Relaxed structures: TiCr3Al2C2

The amount of Nb in TiCr3Al2C2 was varied, by putting it in place of one Cr atom (site 3 of 3) in cells of 32 and 16 atoms. In each cell the atoms and the lattice relaxed.

TiCr3Al2C2 (P3m1), relaxed in PBEsol (Quantum ESPRESSO):
{"group": "P3m1", "cell": {"a": 2.865, "c": 12.823}, "sites": [["Al", "1a", 0, 0, 0.2458], ["Al", "1c", "2/3", "1/3", 0.7628], ["C", "1b", "1/3", "2/3", 0.0036], ["C", "1b", "1/3", "2/3", 0.4881], ["Cr", "1a", 0, 0, 0.9227], ["Cr", "1c", "2/3", "1/3", 0.0847], ["Cr", "1c", "2/3", "1/3", 0.4086], ["Ti", "1a", 0, 0, 0.5837]]}

TiCr3Al2C2 (P3m1), relaxed in AM05 (VASP):
{"group": "P3m1", "cell": {"a": 2.865, "c": 12.829}, "sites": [["Al", "1a", 0, 0, 0.2458], ["Al", "1c", "2/3", "1/3", 0.7629], ["C", "1b", "1/3", "2/3", 0.0037], ["C", "1b", "1/3", "2/3", 0.4881], ["Cr", "1a", 0, 0, 0.9226], ["Cr", "1c", "2/3", "1/3", 0.085], ["Cr", "1c", "2/3", "1/3", 0.4083], ["Ti", "1a", 0, 0, 0.5836]]}

TiCr3Al2C2 (P3m1), relaxed in r2SCAN (VASP):
{"group": "P3m1", "cell": {"a": 2.883, "c": 12.859}, "sites": [["Al", "1a", 0, 0, 0.2455], ["Al", "1c", "2/3", "1/3", 0.7632], ["C", "1b", "1/3", "2/3", 0.0036], ["C", "1b", "1/3", "2/3", 0.4881], ["Cr", "1a", 0, 0, 0.9222], ["Cr", "1c", "2/3", "1/3", 0.0854], ["Cr", "1c", "2/3", "1/3", 0.4078], ["Ti", "1a", 0, 0, 0.5841]]}

TiCr3Al2C2 (P3m1), relaxed in PBE (CP2K):
{"group": "P3m1", "cell": {"a": 2.898, "c": 12.951}, "sites": [["Al", "1a", 0, 0, 0.2458], ["Al", "1c", "2/3", "1/3", 0.7627], ["C", "1b", "1/3", "2/3", 0.0035], ["C", "1b", "1/3", "2/3", 0.4883], ["Cr", "1a", 0, 0, 0.9225], ["Cr", "1c", "2/3", "1/3", 0.0846], ["Cr", "1c", "2/3", "1/3", 0.4088], ["Ti", "1a", 0, 0, 0.5837]]}

Nb substituting for Cr (site 3 of 3) in TiCr3Al2C2 (P3m1), 16.7% Nb, relaxed in PBEsol (Quantum ESPRESSO):
16
Lattice="2.9056 0 0 -1.4528 2.5163 0 0 0 25.9794" pbc="T T T"
C 0 1.678 0.011
Cr 1.453 0.839 1.035
Al 0 0 3.089
Cr 1.453 0.839 5.162
C 0 1.678 6.174
Ti 0 0 7.378
Al 1.453 0.839 9.66
Nb 0 0 11.961
C 0 1.678 13.313
Cr 1.453 0.839 14.294
Al 0 0 16.359
Cr 1.453 0.839 18.428
C 0 1.678 19.437
Ti 0 0 20.643
Al 1.453 0.839 22.929
Cr 0 0 24.971

Nb substituting for Cr (site 3 of 3) in TiCr3Al2C2 (P3m1), 16.7% Nb, relaxed in AM05 (VASP):
16
Lattice="2.9072 0 0 -1.4536 2.5177 0 0 0 25.984" pbc="T T T"
C 0 1.678 0.012
Cr 1.454 0.839 1.037
Al 0 0 3.086
Cr 1.454 0.839 5.156
C 0 1.678 6.17
Ti 0 0 7.373
Al 1.454 0.839 9.656
Nb 0 0 11.959
C 0 1.678 13.323
Cr 1.454 0.839 14.306
Al 0 0 16.367
Cr 1.454 0.839 18.433
C 0 1.678 19.443
Ti 0 0 20.648
Al 1.454 0.839 22.937
Cr 0 0 24.976

Nb substituting for Cr (site 3 of 3) in TiCr3Al2C2 (P3m1), 16.7% Nb, relaxed in r2SCAN (VASP):
16
Lattice="2.9237 0 0 -1.4618 2.532 0 0 0 26.062" pbc="T T T"
C 0 1.688 0.013
Cr 1.462 0.844 1.049
Al 0 0 3.094
Cr 1.462 0.844 5.165
C 0 1.688 6.189
Ti 0 0 7.402
Al 1.462 0.844 9.691
Nb 0 0 11.994
C 0 1.688 13.36
Cr 1.462 0.844 14.349
Al 0 0 16.412
Cr 1.462 0.844 18.48
C 0 1.688 19.5
Ti 0 0 20.714
Al 1.462 0.844 23.01
Cr 0 0 25.045

Nb substituting for Cr (site 3 of 3) in TiCr3Al2C2 (P3m1), 16.7% Nb, relaxed in PBE (CP2K):
16
Lattice="2.9401 0 0 -1.47 2.5462 0 0 0 26.2275" pbc="T T T"
C 0 1.697 0.008
Cr 1.47 0.849 1.041
Al 0 0 3.118
Cr 1.47 0.849 5.214
C 0 1.697 6.235
Ti 0 0 7.449
Al 1.47 0.849 9.753
Nb 0 0 12.072
C 0 1.697 13.443
Cr 1.47 0.849 14.429
Al 0 0 16.517
Cr 1.47 0.849 18.608
C 0 1.697 19.625
Ti 0 0 20.841
Al 1.47 0.849 23.147
Cr 0 0 25.205
